Tetragonal YCu2GeP from first principles

This crystal was built from YRu2GeP (I4mm) by replacing Ru by Cu.

Our DFT code relaxed the cell in r2SCAN, with our DFT code's soft PAW datasets, plane waves to 500 eV, Gaussian smearing of 0.1 eV. A copy was also relaxed with PBEsol (our DFT code).

Computing times, on virtual CPUs of a shared AMD EPYC server
Method | k-points | One run
r2SCAN (our DFT code) | 10×10×10 | 67 s on 1 CPU
PBEsol (our DFT code) | 10×10×10 | 34 s on 1 CPU
LAK (VASP) | 10×10×10 | not given
HSE06 (our DFT code) | 8×8×8 | 71 s on 4 CPUs
HSE12s (our DFT code) | 8×8×8 | 74 s on 4 CPUs
One run is the wall time to compute the 5-atom cell from scratch, at fixed geometry with those k-points, plus any analysis of its bands, orbitals and charges, which differs between methods.

The formation energy's elemental references include orthorhombic P. The plasma energy is the unscreened one, from the bands' slopes on the Fermi surface, which was sampled on a fine grid of its own, and not on the k-mesh. It is not the plasmon's energy, which is shifted by transitions between bands. Among metals that have been measured, Drude fits to optical data mostly come within 10% of such values for simple and noble metals. They are up to about 40% lower for transition metals and their compounds, and lower still for strongly correlated ones. The mean over directions is a root mean square. The product ρλ of resistivity and mean free path follows from the Fermi surface alone, which was sampled on a fine grid of its own, and not on the k-mesh. It assumes one mean free path λ for all electrons, and gives neither ρ nor λ by itself. The smaller it is, the less resistivity a thin film's or wire's surfaces add. As a guide to real films it is rough: among metals that have been measured, fits to resistivity against thickness match it for some, and are larger for most, at times tenfold. The mean over directions is a harmonic one, and can be far from the value in any one direction: here the values in the basal plane and along c differ by a factor of up to 2.1.

The crystal is tetragonal, I4mm (No. 107), with a = 3.979 Å, c = 10.066 Å. Its sites are P 2a (0, 0, 0.3813); Ge 2a (0, 0, 0.6183); Y 2a (0, 0, 0.9987); Cu 4b (0, 1/2, 0.2539).

Property | Method and value
Formation energy (eV/atom) | r2SCAN gives −0.618, PBEsol gives −0.622
Volume per atom (Å³) | r2SCAN gives 15.93, PBEsol gives 15.55
Drude plasma energy (mean over directions), in eV | r2SCAN gives 4.61, PBEsol gives 5.01
Resistivity times mean free path, ρλ (mean over directions), in 10⁻¹⁶ Ω m² | r2SCAN gives 12.5, PBEsol gives 11.2

It has no band gap in r2SCAN. It has none in HSE06 or HSE12s either.

At 0 K, PBEsol finds it unstable against strain.